Trigonal Hf3ZrBi2P2 from first principles

The starting structure is a calculated one from the Open Quantum Materials Database.

Structure relaxed by r2SCAN in our DFT code. Relaxed separately: PBEsol (our DFT code), the machine-learned potential PET-OMat-S and the hybrid HSE12s (our DFT code).

Computing times, on virtual CPUs of a shared AMD EPYC server
Method | k-points | One run
r2SCAN (our DFT code) | 11×11×3 | 93 s on 1 CPU
r2SCAN (VASP) | 11×11×3 | not given
PBEsol (our DFT code) | 11×11×3 | 59 s on 1 CPU
MGGAC (VASP) | 11×11×3 | not given
SCAN (VASP) | 11×11×3 | not given
HSE12s (our DFT code) | 10×10×3 | 74 s on 8 CPUs
HSE06 (our DFT code) | 10×10×3 | 1.7 min on 8 CPUs
PET-OMat-S | n/a | under 1 s on 1 CPU
One run is the wall time to compute the 8-atom cell from scratch, at fixed geometry with those k-points, plus any analysis of its bands, orbitals and charges, which differs between methods.

The formation energy's elemental references include orthorhombic P. HSE12s tends to make a metal's bands too wide and its moments too large, so a GGA is often nearer to measurement. HSE12s is a refit of the screened hybrid HSE06, with more exact exchange of half the range. The density of states is a broadened average over interpolated bands, and can be 20% or more from the value at the Fermi level itself. The k-mesh alone can make changes of about 3% in the density of states, so its trend here is hardly resolved.

Property | r2SCAN | PBEsol | PET-OMat-S | HSE12s
Formation energy (eV/atom) | −0.968 | −0.935 | −0.825 | n/a
Bulk modulus (GPa) | n/a | 121 | 111 | n/a
Density of states within 0.4 eV of E_F (states/eV per atom) | 0.30 | 0.33 | n/a | 0.25
Shear modulus (GPa) | n/a | 68 | 52 | n/a

At 0 K, PBEsol finds no imaginary vibration at the zone centre.

The crystal is trigonal (P3m1). Its primitive cell in JSON:
{"lattice_angstrom": [[3.8457, 0.0, 0.0], [-1.9229, 3.3305, 0.0], [0.0, 0.0, 13.3907]], "species": ["P", "P", "Zr", "Hf", "Hf", "Hf", "Bi", "Bi"], "fractional": [[0.6667, 0.3333, 0.4005], [0.6667, 0.3333, 0.9044], [0.3333, 0.6667, 0.803], [0.0, 0.0, 0.001], [0.0, 0.0, 0.303], [0.3333, 0.6667, 0.4982], [0.0, 0.0, 0.6493], [0.3333, 0.6667, 0.1521]]}